Relaxed structures: AgZn

In AgZn, every Ag atom was replaced by Ti, Mn, Cu or Au. Each began in the structure of AgZn, and the atoms and the lattice relaxed within its symmetry.

MnZn (Pm-3m), held on the lattice of AgZn, spin-polarized, relaxed in PBE (ABINIT):
{"group": "Pm-3m", "cell": {"a": 3.183}, "sites": [["Mn", "1a", 0, 0, 0], ["Zn", "1b", 0.5, 0.5, 0.5]]}
